Relaxed structures: Zr4InSiC2

In Zr4InSiC2, every In atom was replaced by Mg, Zn or Cd. Each began in the structure of Zr4InSiC2, and the atoms and the lattice relaxed within its symmetry.

Zr4InSiC2 (P-6m2), relaxed in PBEsol:
{"group": "P-6m2", "cell": {"a": 3.31, "c": 14.205}, "sites": [["C", "2h", "1/3", "2/3", 0.2621], ["In", "1e", "2/3", "1/3", 0], ["Si", "1b", 0, 0, 0.5], ["Zr", "2g", 0, 0, 0.1758], ["Zr", "2i", "2/3", "1/3", 0.3524]]}

Zr4MgSiC2 (P-6m2), relaxed in r2SCAN:
{"group": "P-6m2", "cell": {"a": 3.328, "c": 14.748}, "sites": [["C", "2h", "1/3", "2/3", 0.2688], ["Mg", "1e", "2/3", "1/3", 0], ["Si", "1b", 0, 0, 0.5], ["Zr", "2g", 0, 0, 0.1849], ["Zr", "2i", "2/3", "1/3", 0.3566]]}

Zr4ZnSiC2 (P-6m2), relaxed in r2SCAN:
{"group": "P-6m2", "cell": {"a": 3.325, "c": 13.902}, "sites": [["C", "2h", "1/3", "2/3", 0.2553], ["Si", "1b", 0, 0, 0.5], ["Zn", "1e", "2/3", "1/3", 0], ["Zr", "2g", 0, 0, 0.1642], ["Zr", "2i", "2/3", "1/3", 0.3484]]}

Zr4CdSiC2 (P-6m2), held on the lattice of Zr4InSiC2, relaxed in PBEsol:
{"group": "P-6m2", "cell": {"a": 3.31, "c": 14.205}, "sites": [["C", "2h", "1/3", "2/3", 0.2627], ["Cd", "1e", "2/3", "1/3", 0], ["Si", "1b", 0, 0, 0.5], ["Zr", "2g", 0, 0, 0.1762], ["Zr", "2i", "2/3", "1/3", 0.353]]}

Zr4CdSiC2 (P-6m2), held on the lattice of Zr4InSiC2, relaxed in r2SCAN:
{"group": "P-6m2", "cell": {"a": 3.347, "c": 14.273}, "sites": [["C", "2h", "1/3", "2/3", 0.2633], ["Cd", "1e", "2/3", "1/3", 0], ["Si", "1b", 0, 0, 0.5], ["Zr", "2g", 0, 0, 0.1767], ["Zr", "2i", "2/3", "1/3", 0.3536]]}
